Monoclinic Ba2ZnO2Cl2 from first principles

This crystal was derived from Sr2HgO2Cl2 (C2/m; itself a constructed crystal) by replacing Sr by Ba, then replacing Hg by Zn.

Method
The geometry is from r2SCAN (our DFT code, 500 eV cutoff) under symmetry constraints. Single-point runs followed with the hybrid HSE06 (our DFT code). Values from PBEsol (our DFT code) follow a separate relaxation.

Computing times, on virtual CPUs of a shared AMD EPYC server
Method | k-points | One run
r2SCAN (our DFT code) | 7×7×4 | 69 s on 1 CPU
PBEsol (our DFT code) | 7×7×4 | 36 s on 1 CPU
SCAN+rVV10 (VASP) | 7×7×4 | not given
r2SCAN+D3(BJ)-ATM (our DFT code) | 7×7×4 | 31 s on 1 CPU
M05 (VASP) | 4×4×2 | not given
HSE06 (our DFT code) | 4×4×2 | 47 s on 1 CPU
HSE06+BSE (VASP) | 6×6×3 | not given
One run is the wall time to compute the 7-atom cell from scratch, at fixed geometry with those k-points, plus any analysis of its bands, orbitals and charges, which differs between methods. The time of a method with +BSE in its name includes its semilocal bands and screening, but not the run whose gap it borrows.

Properties
Property | r2SCAN | HSE06 | PBEsol
Band gap (eV) | 4.50 | 5.47 | 3.94
Formation energy (eV/atom) | −2.552 | n/a | −2.338
Volume per atom (Å³) | 23.30 | n/a | 22.46
Mean static permittivity | 11.0 | n/a | 12.3
Bulk modulus (GPa) | n/a | n/a | 41
Harmonic-mean electron mass (m_e) | 0.471 | n/a | 0.441

In r2SCAN the gap is indirect; the valence edge is mainly O p. Excitons were added by the Bethe-Salpeter equation (HSE06+BSE, in VASP), on PBEsol bands moved rigidly to the gap of HSE06. In tests, such excitons' binding energies lay up to 35% above those of published calculations. The ions are held still. In a polar crystal their screening weakens the real binding, at times severalfold if it is well under 1 eV. The equation's k-mesh and limited bands can put its refractive index 5% off, or 10% near the absorption edge. HSE06's gap is often 1 to 3 eV too narrow in a wide-gap crystal, and about 1 eV in a thin film, which puts the excitons too low by as much, and an index up to 15% too high. In HSE06+BSE, the lowest direct exciton's binding energy is 1.12 eV, the lowest bright exciton's energy is 5.10 eV and the mean refractive index at 589 nm is 1.98. The binding energy counts from the smallest direct gap, and that exciton is dark or weak.

Experiment
A sample of this composition has been made, with a cell that fits I4/mmm (Su, 2017).

Stability
At 0 K, r2SCAN finds no imaginary vibration at the zone centre.

Structure
The crystal is monoclinic (C2/m). Its primitive cell in JSON:
{"lattice_angstrom": [[-2.0817, -5.8101, -0.1136], [2.0817, -5.8101, -0.1136], [0.0, 3.9157, 6.8186]], "species": ["O", "O", "Cl", "Cl", "Ba", "Ba", "Zn"], "fractional": [[0.1704, 0.1704, 0.0633], [0.8296, 0.8296, 0.9367], [0.4325, 0.4325, 0.6516], [0.5675, 0.5675, 0.3484], [0.1933, 0.1933, 0.7485], [0.8067, 0.8067, 0.2515], [0.0, 0.0, 0.0]]}

Ba has 5 Cl at 3.24 to 3.42 and 3 O at 2.57 to 2.62 Å; Zn has 4 Cl at 3.20 and 2 O at 1.78 Å.